Relaxed structures: TiMo2NbS8

One point defect at a time was put into TiMo2NbS8: S vacancy (site 3 of 4); Mo vacancy; O interstitial. The perfect cell has 24 atoms. Its lattice was held, and the atoms relaxed.

TiMo2NbS8 (Imm2), spin-polarized, relaxed in r2SCAN+D3(BJ):
{"group": "Imm2", "cell": {"a": 3.247, "b": 24.412, "c": 5.632}, "sites": [["Mo", "4d", 0, 0.25, 0.6663], ["Nb", "2a", 0, 0, 0.3399], ["S", "4d", 0, 0.0638, 0.6722], ["S", "4d", 0, 0.1874, 0.3331], ["S", "4d", 0, 0.3125, 0.333], ["S", "4d", 0, 0.4367, 0.6628], ["Ti", "2b", 0, 0.5, 0.3251]]}

TiMo2NbS8 (Imm2), spin-polarized, relaxed in rVV10:
{"group": "Imm2", "cell": {"a": 3.292, "b": 24.557, "c": 5.708}, "sites": [["Mo", "4d", 0, 0.25, 0.3334], ["Nb", "2a", 0, 0, 0.6617], ["S", "4d", 0, 0.064, 0.3285], ["S", "4d", 0, 0.1869, 0.6666], ["S", "4d", 0, 0.3131, 0.6666], ["S", "4d", 0, 0.4362, 0.3372], ["Ti", "2b", 0, 0.5, 0.6737]]}

A neutral S vacancy (site 3 of 4) in TiMo2NbS8 (Imm2), 24-atom cell, spin-polarized, relaxed in r2SCAN+D3(BJ):
23
Lattice="-6.4935 0 0 -3.2467 0 5.6321 1.6234 12.206 2.8161" pbc="T T T"
S -6.494 1.538 1.903
S -3.247 1.536 1.904
Mo -3.247 6.118 1.876
Mo 0 6.095 1.876
S -6.493 7.628 3.736
Nb -3.247 12.198 3.722
Nb 0 12.199 3.721
S -6.493 4.581 3.79
S -3.247 4.649 3.752
S -8.118 1.546 4.664
S -4.869 1.545 4.664
Mo -4.868 6.12 4.691
Mo -1.625 6.119 4.691
S -4.87 10.649 4.719
S -1.624 10.649 4.717
S -8.085 4.579 6.55
S -4.902 4.579 6.549
S -8.131 7.626 6.577
S -4.855 7.626 6.577
Ti -4.87 12.197 6.62
Ti -1.624 12.192 6.621
S -6.493 10.637 7.484
S -3.248 10.635 7.484

A neutral S vacancy (site 3 of 4) in TiMo2NbS8 (Imm2), 24-atom cell, spin-polarized, relaxed in rVV10:
23
Lattice="-6.5833 0 0 -3.2916 0 5.708 1.6458 12.2787 2.854" pbc="T T T"
S -6.584 1.559 1.926
S -3.293 1.557 1.928
Mo 0.001 6.133 1.902
Mo -3.291 6.156 1.901
S -6.582 4.594 3.84
S -3.291 4.667 3.803
S -6.583 7.689 3.788
Nb -3.292 12.269 3.779
Nb -0.001 12.274 3.779
S -8.231 1.56 4.73
S -4.936 1.56 4.729
Mo -4.936 6.157 4.755
Mo -1.645 6.156 4.755
S -4.938 10.701 4.78
S -1.647 10.7 4.779
S -8.198 4.592 6.64
S -4.967 4.593 6.64
S -8.242 7.687 6.665
S -4.923 7.688 6.666
Ti -4.938 12.27 6.7
Ti -1.646 12.262 6.701
S -6.583 10.694 7.585
S -3.293 10.694 7.587

A neutral Mo vacancy in TiMo2NbS8 (Imm2), 24-atom cell, spin-polarized, relaxed in r2SCAN+D3(BJ) (doubtful: the cell, or its vacuum, may be too small for this result):
23
Lattice="-6.4935 0 0 -3.2467 0 5.6321 1.6234 12.206 2.8161" pbc="T T T"
S -6.493 1.515 1.931
S -3.246 1.546 1.904
Mo 0 6.213 1.921
S -3.247 4.834 3.409
Nb -3.244 12.194 3.73
Nb -0.003 12.195 3.728
S -6.494 4.678 3.865
S -6.494 7.678 3.864
S -3.247 7.853 3.985
Mo -4.732 6.172 4.646
Mo -1.762 6.171 4.646
S -8.116 1.546 4.672
S -4.87 1.546 4.671
S -4.872 10.649 4.729
S -1.621 10.656 4.731
S -8.69 4.406 6.358
S -4.3 4.407 6.358
Ti -4.87 12.175 6.636
Ti -1.623 12.2 6.627
S -8.043 7.438 6.686
S -4.941 7.442 6.685
S -6.499 10.636 7.492
S -3.241 10.631 7.49

A neutral Mo vacancy in TiMo2NbS8 (Imm2), 24-atom cell, spin-polarized, relaxed in rVV10 (doubtful: the cell, or its vacuum, may be too small for this result):
23
Lattice="-6.5833 0 0 -3.2916 0 5.708 1.6458 12.2787 2.854" pbc="T T T"
S -3.29 1.57 1.939
Mo -0.002 6.257 1.933
S -6.582 1.533 1.969
S -3.294 4.852 3.441
Nb -3.287 12.269 3.797
Nb -0.002 12.27 3.794
S -6.585 4.69 3.902
S -6.585 7.735 3.907
S -3.292 7.909 4.03
S -8.225 1.561 4.747
S -4.938 1.56 4.746
Mo -4.803 6.202 4.696
Mo -1.784 6.202 4.696
S -4.938 10.7 4.798
S -1.642 10.711 4.802
S -8.801 4.423 6.437
S -4.371 4.425 6.438
Ti -4.936 12.239 6.727
Ti -1.645 12.274 6.718
S -8.151 7.498 6.767
S -5.014 7.503 6.765
S -6.589 10.693 7.606
S -3.283 10.687 7.603

A neutral O interstitial in TiMo2NbS8 (Imm2), 24-atom cell, spin-polarized, relaxed in r2SCAN+D3(BJ):
25
Lattice="-6.4935 0 0 -3.2467 0 5.6321 1.6234 12.206 2.8161" pbc="T T T"
S -3.187 1.517 1.849
S -6.356 1.496 1.91
Mo -3.219 6.022 1.87
Mo 0.03 6.021 1.871
S -6.458 4.495 3.747
S -3.218 4.497 3.746
S -6.462 7.552 3.747
S -3.212 7.551 3.748
Ti -3.265 0.07 3.776
Nb -3.176 12.028 3.791
Nb 0.105 12.2 3.822
S -8.038 1.392 4.655
Mo -4.839 6.027 4.688
Mo -1.591 6.018 4.682
S -4.801 1.575 4.752
S -1.507 10.611 4.811
S -4.85 10.602 4.904
S -8.087 4.492 6.56
S -4.84 4.498 6.564
S -8.092 7.537 6.553
S -4.842 7.553 6.569
Ti -4.674 12.202 6.654
S -3.082 10.599 7.604
S -7.166 10.456 7.673
O -5.562 10.825 7.734

A neutral O interstitial in TiMo2NbS8 (Imm2), 24-atom cell, spin-polarized, relaxed in rVV10:
25
Lattice="-6.5833 0 0 -3.2916 0 5.708 1.6458 12.2787 2.854" pbc="T T T"
S -6.441 1.495 1.941
S -3.238 1.536 1.902
Mo -3.256 6.057 1.884
Mo 0.036 6.058 1.885
S -6.541 4.508 3.787
S -3.255 4.509 3.786
S -6.546 7.61 3.789
S -3.249 7.609 3.788
Nb -3.199 12.093 3.811
Ti -6.402 0.001 3.922
Ti -3.319 0.092 3.863
Nb 0.093 12.268 3.876
S -8.147 1.437 4.729
Mo -4.899 6.063 4.741
Mo -1.606 6.053 4.734
S -4.863 1.601 4.815
S -1.55 10.67 4.895
S -4.907 10.678 4.985
S -8.193 4.503 6.638
S -4.9 4.511 6.642
S -8.195 7.592 6.629
S -4.903 7.611 6.645
S -3.135 10.643 7.719
S -7.3 10.491 7.784
O -5.646 10.865 7.826
